ZrWGe2Si2 (C2/m)

ZrWGe2Si2 was derived from ZrTiGe2Si2 (C2/m; itself made from TiSi2 by substitution) by replacing Ti by W.

Structure relaxed by PBEsol in a DFT program. Relaxed separately: the machine-learned potential PET-OMAD-S.

Computing times, on virtual CPUs of a shared AMD EPYC server
Method | k-points | One run
PBEsol | 12×12×6 | 60 s on 1 CPU
r2SCAN | 12×12×6 | 94 s on 1 CPU
HSE06 | 10×10×5 | 76 s on 6 CPUs
PET-OMAD-S | n/a | under 1 s on 1 CPU
One run is the wall time to compute the 6-atom cell from scratch, at fixed geometry with those k-points, plus any analysis of its bands, orbitals and charges, which differs between methods.

The plasma energy is the unscreened one, from the bands' slopes on the Fermi surface, which was sampled on a fine grid of its own, and not on the k-mesh. It is not the plasmon's energy, which is shifted by transitions between bands. Among metals that have been measured, Drude fits to optical data mostly come within 10% of such values for simple and noble metals. They are up to about 40% lower for transition metals and their compounds, and lower still for strongly correlated ones. The mean over directions is a root mean square. Spin-orbit coupling can matter with W: in tests on metals with 5d elements, it lowered the plasma energy by 5% typically and 17% at most. The resistivity is only the part that phonons cause in a perfect, ordered crystal, by the Boltzmann equation with harmonic phonons and no thermal expansion. In tests, half of 74 compounds measured 1.1 to 2 times r2SCAN's value, or 1.2 to 2.1 times PBEsol's, in part from their defects. A quarter measured more, carbides often several times as much, and a few about a third less than was computed. Spin-orbit coupling is left out, and can matter with W: in tests with Ta, W, Re, Ir and Pt, leaving it out put the resistivity 4 to 36% low. The mean over directions is the inverse of the mean conductivity, and is near a polycrystal's value.

Property | PBEsol | PET-OMAD-S
Formation energy (eV/atom) | −0.318 | −0.312
Volume per atom (Å³) | 15.60 | 15.62
Resistivity from phonons at 300 K (mean over directions), in μΩ cm | 16.1 | n/a
Drude plasma energy (mean over directions), in eV | 4.97 | n/a

It has no band gap in PBEsol, and the states at the Fermi level are mainly Zr d and W d. It has none in HSE06 either. r2SCAN in a DFT program disagrees on the formation energy, giving −0.164 eV/atom.

At 0 K, PBEsol finds no imaginary vibration in a supercell of 192 atoms.

The crystal is monoclinic, C2/m (No. 12), with a = 8.986 Å, b = 3.300 Å, c = 6.789 Å, β = 111.6°. Its sites are Si 4i (0.660, 0, 0.311); W 2a (0, 0, 0); Ge 4i (0.333, 0, 0.163); Zr 2c (0, 0, 1/2).